Relaxed structures: ZrNb2P

In ZrNb2P, one Nb atom in 12 was replaced by Hf or Ta. All runs used one cell of 24 atoms, in which the atoms and the lattice relaxed.

ZrNb2P (Cmcm), relaxed in HSE06:
{"group": "Cmcm", "cell": {"a": 3.522, "b": 9.955, "c": 7.975}, "sites": [["Nb", "8f", 0, 0.3488, 0.0539], ["P", "4c", 0, 0.2463, 0.75], ["Zr", "4c", 0, 0.0412, 0.25]]}

Hf substituting for Nb in ZrNb2P (Cmcm), 1 in 12, relaxed in r2SCAN:
24
Lattice="5.3176 -4.9986 -0.0115 -5.3176 -4.9986 -0.0115 0 -0.0187 -8.0469" pbc="T T T"
Hf -3.545 -6.457 -7.663
Nb 0 -6.514 -7.637
Nb 3.545 -6.514 -7.637
P 1.773 -7.461 -6.054
Zr -0.011 -9.577 -6.013
P -1.767 -7.462 -6.047
Zr -1.761 -4.578 -6.001
Zr 1.773 -4.59 -6.04
P -0.006 -2.463 -6.035
Nb -3.545 -6.516 -4.472
Nb 0.008 -6.511 -4.469
Nb 3.537 -6.511 -4.469
Nb -3.545 -3.498 -3.594
Nb -0.005 -3.512 -3.596
Nb 3.55 -3.512 -3.596
Zr -1.771 -5.425 -2.055
P 0 -7.55 -2.029
Zr 1.773 -5.423 -2.03
P -1.772 -2.552 -2.017
P 1.773 -2.581 -2.017
Zr -0.002 -0.426 -2.044
Nb -3.545 -3.486 -0.436
Nb -0.028 -3.537 -0.442
Nb 3.573 -3.537 -0.442

Hf substituting for Nb in ZrNb2P (Cmcm), 1 in 12, relaxed in PBEsol:
24
Lattice="5.2695 -4.9415 -0.0115 -5.2695 -4.9415 -0.0115 0 -0.0186 -7.9854" pbc="T T T"
Hf -3.513 -6.373 -7.606
Nb 0.001 -6.43 -7.579
Nb 3.512 -6.43 -7.579
Zr -0.012 -9.465 -5.967
P -1.75 -7.374 -5.999
P 1.756 -7.375 -6.008
Zr -1.745 -4.523 -5.955
Zr 1.756 -4.534 -5.993
P -0.007 -2.432 -5.988
Nb -3.513 -6.432 -4.438
Nb 0.008 -6.427 -4.435
Nb 3.505 -6.427 -4.435
Nb -3.513 -3.469 -3.567
Nb -0.006 -3.482 -3.569
Nb 3.519 -3.482 -3.569
P -0.001 -7.467 -2.013
Zr -1.754 -5.367 -2.042
Zr 1.756 -5.366 -2.015
P 1.756 -2.557 -2.007
P -1.755 -2.526 -2.002
Zr -0.003 -0.425 -2.03
Nb -3.513 -3.455 -0.433
Nb -0.024 -3.502 -0.437
Nb 3.537 -3.502 -0.437

Hf substituting for Nb in ZrNb2P (Cmcm), 1 in 12, relaxed in HSE06:
24
Lattice="5.2929 -4.9914 -0.0098 -5.2929 -4.9914 -0.0098 0 -0.016 -8.0014" pbc="T T T"
Hf -3.529 -6.45 -7.613
Nb 0.001 -6.512 -7.589
Nb 3.528 -6.512 -7.589
Zr -0.012 -9.564 -5.974
P -1.756 -7.461 -6.008
P 1.764 -7.459 -6.018
Zr -1.752 -4.573 -5.964
Zr 1.764 -4.586 -6.006
P -0.008 -2.47 -5.998
Nb -3.529 -6.514 -4.448
Nb 0.008 -6.509 -4.445
Nb 3.52 -6.509 -4.445
Nb -3.529 -3.481 -3.569
Nb -0.005 -3.497 -3.573
Nb 3.533 -3.497 -3.573
P -0.001 -7.526 -2.016
Zr -1.763 -5.411 -2.043
Zr 1.764 -5.409 -2.015
P 1.764 -2.57 -2.005
P -1.764 -2.535 -2.006
Zr -0.001 -0.419 -2.033
Nb -3.529 -3.468 -0.439
Nb -0.034 -3.526 -0.444
Nb 3.563 -3.526 -0.444

Ta substituting for Nb in ZrNb2P (Cmcm), 1 in 12, relaxed in r2SCAN:
24
Lattice="5.3061 -4.9876 -0.0016 -5.3061 -4.9876 -0.0016 0 -0.0025 -8.017" pbc="T T T"
Ta -3.537 -6.479 -7.593
Nb -0.002 -6.49 -7.59
Nb 3.539 -6.49 -7.59
Zr -0.001 -9.562 -6.015
P -1.774 -7.435 -6.019
P 1.769 -7.436 -6.015
Zr -1.767 -4.574 -6.014
Zr 1.769 -4.575 -6.018
P 0.005 -2.447 -6.017
Nb -3.537 -6.484 -4.444
Nb -0.002 -6.486 -4.441
Nb 3.539 -6.486 -4.441
Nb -3.537 -3.491 -3.58
Nb 0.001 -3.489 -3.578
Nb 3.536 -3.489 -3.578
P 0.001 -7.53 -2.006
Zr -1.77 -5.405 -2.001
Zr 1.769 -5.403 -2.005
P -1.77 -2.542 -2.004
P 1.769 -2.537 -2
Zr 0.001 -0.417 -2
Nb -3.537 -3.5 -0.429
Nb 0 -3.493 -0.432
Nb 3.537 -3.493 -0.432

Ta substituting for Nb in ZrNb2P (Cmcm), 1 in 12, relaxed in PBEsol:
24
Lattice="5.2573 -4.9336 -0.0015 -5.2573 -4.9336 -0.0015 0 -0.0024 -7.9572" pbc="T T T"
Ta -3.505 -6.397 -7.537
Nb -0.002 -6.409 -7.533
Nb 3.507 -6.409 -7.533
Zr -0.001 -9.454 -5.97
P -1.756 -7.353 -5.972
P 1.752 -7.352 -5.97
Zr -1.751 -4.52 -5.968
Zr 1.752 -4.521 -5.972
P 0.003 -2.419 -5.971
Nb -3.505 -6.405 -4.41
Nb -0.002 -6.407 -4.407
Nb 3.506 -6.407 -4.407
Nb -3.505 -3.462 -3.554
Nb 0.001 -3.461 -3.552
Nb 3.504 -3.461 -3.552
P 0.001 -7.451 -1.99
Zr -1.754 -5.35 -1.988
Zr 1.752 -5.349 -1.99
P -1.754 -2.517 -1.989
P 1.752 -2.514 -1.987
Zr 0.001 -0.417 -1.986
Nb -3.505 -3.47 -0.426
Nb 0 -3.465 -0.429
Nb 3.505 -3.465 -0.429

Ta substituting for Nb in ZrNb2P (Cmcm), 1 in 12, relaxed in HSE06:
24
Lattice="5.2829 -4.9767 -0.0016 -5.2829 -4.9767 -0.0016 0 -0.0027 -7.9707" pbc="T T T"
Ta -3.522 -6.472 -7.548
Nb -0.001 -6.486 -7.544
Nb 3.523 -6.486 -7.544
Zr -0.003 -9.543 -5.978
P -1.764 -7.429 -5.982
P 1.761 -7.429 -5.98
Zr -1.758 -4.567 -5.976
Zr 1.761 -4.568 -5.983
P 0.003 -2.452 -5.981
Nb -3.522 -6.48 -4.42
Nb -0.001 -6.482 -4.417
Nb 3.523 -6.482 -4.417
Nb -3.522 -3.473 -3.558
Nb 0.001 -3.472 -3.556
Nb 3.521 -3.472 -3.556
P 0.002 -7.504 -1.995
Zr -1.762 -5.389 -1.992
Zr 1.761 -5.389 -1.993
P -1.763 -2.528 -1.993
P 1.761 -2.524 -1.99
Zr 0.001 -0.413 -1.99
Nb -3.522 -3.482 -0.429
Nb -0.002 -3.477 -0.433
Nb 3.524 -3.477 -0.433
